Relaxed structures: TiTa2Ru4Al

Films of TiTa2Ru4Al with (11-20) faces were cut to different thicknesses. Each has the bulk's composition, and bare surfaces. Indices refer to the conventional cell of the ordered crystal (R-3m). On the cubic axes of the simpler crystal in which Al and Ti aren't told apart, (11-20) is of the type {110}. The in-plane lattice was held at the bulk's, and all atoms relaxed.

TiTa2Ru4Al (R-3m), relaxed in PBEsol:
{"group": "R-3m", "cell": {"a": 4.343, "c": 21.408}, "sites": [["Al", "3a", 0, 0, 0], ["Ru", "6c", 0, 0, 0.125], ["Ru", "6c", 0, 0, 0.3751], ["Ta", "6c", 0, 0, 0.2513], ["Ti", "3b", 0, 0, 0.5]]}

The (11-20) surface of TiTa2Ru4Al (R-3m), 4.3 Å film, relaxed in r2SCAN:
16
Lattice="7.5985 -0.0009 0 -2.5045 7.13 0 0 0 15.1714" pbc="T T F"
Ti 3.799 0 6.492
Al -1.252 3.565 6.457
Ru 6.278 0.903 6.564
Ta 1.199 1.775 6.574
Ru 3.814 2.669 6.64
Ru 1.281 4.46 6.64
Ta 3.895 5.354 6.574
Ru -1.184 6.226 6.564
Ru 2.533 0.895 8.532
Ru 2.561 6.234 8.532
Ta 5.147 1.789 8.597
Ru 0.069 2.661 8.607
Ru 5.025 4.468 8.607
Ta -0.053 5.34 8.597
Al 0 0 8.715
Ti 2.547 3.565 8.68

The (11-20) surface of TiTa2Ru4Al (R-3m), 4.3 Å film, relaxed in PBEsol:
16
Lattice="7.5637 -0.001 0 -2.4931 7.0977 0 0 0 15.1714" pbc="T T F"
Al -1.247 3.549 6.442
Ti 3.782 -0.001 6.497
Ru 6.248 0.897 6.571
Ta 1.193 1.77 6.575
Ru 3.793 2.655 6.645
Ru 1.277 4.442 6.645
Ta 3.877 5.326 6.575
Ru -1.177 6.199 6.571
Ru 2.524 0.893 8.527
Ru 2.547 6.204 8.527
Ta 5.124 1.777 8.597
Ru 0.069 2.65 8.6
Ru 5.001 4.446 8.6
Ta -0.053 5.319 8.597
Al 0 0 8.729
Ti 2.535 3.548 8.674

The (11-20) surface of TiTa2Ru4Al (R-3m), 6.5 Å film, relaxed in r2SCAN:
24
Lattice="7.5985 -0.0009 0 -2.5045 7.13 0 0 0 17.3428" pbc="T T F"
Ti 3.799 0 6.409
Al -1.252 3.565 6.394
Ta 1.21 1.784 6.513
Ta 3.884 5.345 6.513
Ru 6.271 0.833 6.599
Ru 3.756 2.613 6.614
Ru 1.338 4.517 6.614
Ru -1.177 6.296 6.599
Al 0 0 8.671
Ru 2.521 0.899 8.671
Ta 5.107 1.799 8.671
Ru 0.03 2.664 8.671
Ti 2.547 3.565 8.671
Ru 5.064 4.465 8.671
Ta -0.013 5.33 8.671
Ru 2.573 6.23 8.671
Ru 6.271 0.833 10.744
Ru 3.756 2.613 10.728
Ru 1.338 4.517 10.728
Ru -1.177 6.296 10.744
Ta 1.21 1.784 10.829
Ta 3.884 5.345 10.829
Ti 3.799 0 10.934
Al -1.252 3.565 10.949

The (11-20) surface of TiTa2Ru4Al (R-3m), 6.5 Å film, relaxed in PBEsol:
24
Lattice="7.5637 -0.001 0 -2.4931 7.0977 0 0 0 17.3428" pbc="T T F"
Ti 3.782 -0.001 6.43
Al -1.247 3.549 6.385
Ta 1.201 1.782 6.519
Ta 3.87 5.315 6.519
Ru 6.243 0.831 6.608
Ru 3.739 2.605 6.623
Ru 1.332 4.492 6.623
Ru -1.172 6.265 6.608
Al 0 0 8.671
Ru 2.512 0.896 8.671
Ta 5.081 1.792 8.671
Ru 0.03 2.651 8.671
Ti 2.535 3.548 8.671
Ru 5.04 4.446 8.671
Ta -0.011 5.305 8.671
Ru 2.559 6.201 8.671
Ru 6.243 0.831 10.735
Ru 3.739 2.605 10.72
Ru 1.332 4.492 10.72
Ru -1.172 6.265 10.735
Ta 1.201 1.782 10.823
Ta 3.87 5.315 10.823
Ti 3.782 -0.001 10.913
Al -1.247 3.549 10.958

The (11-20) surface of TiTa2Ru4Al (R-3m), 8.7 Å film, relaxed in r2SCAN:
32
Lattice="7.5985 -0.0009 0 -2.5045 7.13 0 0 0 19.5142" pbc="T T F"
Ti 3.799 0 6.388
Al -1.252 3.565 6.404
Ta 1.205 1.776 6.502
Ta 3.889 5.353 6.502
Ru 6.272 0.841 6.602
Ru 3.754 2.623 6.615
Ru 1.34 4.506 6.615
Ru -1.178 6.288 6.602
Al 0 0 8.647
Ta 5.114 1.794 8.625
Ti 2.547 3.565 8.611
Ta -0.02 5.335 8.625
Ru 2.543 0.897 8.66
Ru 0.034 2.676 8.676
Ru 5.06 4.453 8.676
Ru 2.551 6.233 8.66
Ru 6.312 0.888 10.839
Ru -1.218 6.241 10.839
Ti 3.799 0 10.903
Ta 1.232 1.77 10.889
Ru 3.804 2.668 10.854
Al -1.252 3.565 10.867
Ru 1.29 4.462 10.854
Ta 3.862 5.359 10.889
Ru 2.593 0.941 12.899
Ru 0.074 2.723 12.912
Ru 5.02 4.406 12.912
Ru 2.501 6.188 12.899
Ta 5.141 1.788 13.012
Ta -0.047 5.341 13.012
Al 0 0 13.11
Ti 2.547 3.565 13.126

The (11-20) surface of TiTa2Ru4Al (R-3m), 8.7 Å film, relaxed in PBEsol:
32
Lattice="7.5637 -0.001 0 -2.4931 7.0977 0 0 0 19.5142" pbc="T T F"
Ti 3.782 -0.001 6.413
Al -1.247 3.549 6.4
Ta 1.197 1.774 6.513
Ta 3.874 5.323 6.513
Ru 6.243 0.838 6.616
Ru 3.736 2.613 6.63
Ru 1.334 4.483 6.63
Ru -1.173 6.259 6.616
Ta 5.088 1.786 8.633
Ti 2.535 3.548 8.62
Ta -0.017 5.311 8.633
Al 0 0 8.656
Ru 2.533 0.893 8.663
Ru 0.035 2.663 8.678
Ru 5.036 4.434 8.678
Ru 2.538 6.204 8.663
Ru 6.282 0.885 10.836
Ru -1.211 6.212 10.836
Ti 3.782 -0.001 10.894
Ta 1.229 1.762 10.881
Ru 3.784 2.655 10.851
Al -1.247 3.549 10.859
Ru 1.286 4.442 10.851
Ta 3.841 5.335 10.881
Ru 2.581 0.934 12.885
Ru 0.074 2.71 12.898
Ru 4.997 4.387 12.898
Ru 2.49 6.162 12.885
Ta 5.121 1.774 13.001
Ta -0.05 5.323 13.001
Al 0 0 13.114
Ti 2.535 3.548 13.101

The (11-20) surface of TiTa2Ru4Al (R-3m), 10.9 Å film, relaxed in r2SCAN:
40
Lattice="7.5985 -0.0009 0 -2.5045 7.13 0 0 0 21.6856" pbc="T T F"
Ti 3.799 0 6.362
Al -1.252 3.565 6.376
Ta 1.201 1.771 6.47
Ta 3.894 5.358 6.47
Ru 6.28 0.839 6.605
Ru 3.753 2.625 6.62
Ru 1.341 4.504 6.62
Ru -1.186 6.29 6.605
Ta 5.114 1.798 8.615
Ti 2.547 3.565 8.591
Ta -0.02 5.331 8.615
Al 0 0 8.653
Ru 2.542 0.894 8.663
Ru 0.034 2.668 8.678
Ru 5.06 4.461 8.678
Ru 2.552 6.235 8.663
Ti 3.799 0 10.843
Ru 6.307 0.873 10.843
Ta 1.233 1.775 10.843
Ru 3.78 2.661 10.843
Al -1.252 3.565 10.843
Ru 1.314 4.468 10.843
Ta 3.861 5.355 10.843
Ru -1.213 6.256 10.843
Al 0 0 13.033
Ru 2.542 0.894 13.022
Ru 0.034 2.668 13.007
Ru 5.06 4.461 13.007
Ru 2.552 6.235 13.022
Ta 5.114 1.798 13.07
Ti 2.547 3.565 13.095
Ta -0.02 5.331 13.07
Ru 6.28 0.839 15.081
Ru 3.753 2.625 15.066
Ru 1.341 4.504 15.066
Ru -1.186 6.29 15.081
Ta 1.201 1.771 15.216
Ta 3.894 5.358 15.216
Ti 3.799 0 15.324
Al -1.252 3.565 15.31

The (11-20) surface of TiTa2Ru4Al (R-3m), 10.9 Å film, relaxed in PBEsol:
40
Lattice="7.5637 -0.001 0 -2.4931 7.0977 0 0 0 21.6856" pbc="T T F"
Ti 3.782 -0.001 6.396
Al -1.247 3.549 6.383
Ta 1.195 1.77 6.491
Ta 3.876 5.327 6.491
Ru 6.254 0.836 6.623
Ru 3.738 2.616 6.639
Ru 1.333 4.481 6.639
Ru -1.183 6.26 6.623
Ta 5.09 1.79 8.628
Ti 2.535 3.548 8.606
Ta -0.019 5.307 8.628
Al 0 0 8.667
Ru 2.532 0.891 8.667
Ru 0.035 2.656 8.686
Ru 5.036 4.441 8.686
Ru 2.539 6.206 8.667
Ti 3.782 -0.001 10.843
Ru 6.279 0.871 10.843
Ta 1.234 1.767 10.843
Ru 3.763 2.651 10.843
Al -1.247 3.549 10.843
Ru 1.308 4.446 10.843
Ta 3.837 5.33 10.843
Ru -1.209 6.226 10.843
Al 0 0 13.019
Ru 2.532 0.891 13.019
Ru 0.035 2.656 13
Ru 5.036 4.441 13
Ru 2.539 6.206 13.019
Ta 5.09 1.79 13.058
Ti 2.535 3.548 13.079
Ta -0.019 5.307 13.058
Ru 3.738 2.616 15.047
Ru 1.333 4.481 15.047
Ru 6.254 0.836 15.063
Ru -1.183 6.26 15.063
Ta 1.195 1.77 15.195
Ta 3.876 5.327 15.195
Ti 3.782 -0.001 15.29
Al -1.247 3.549 15.302
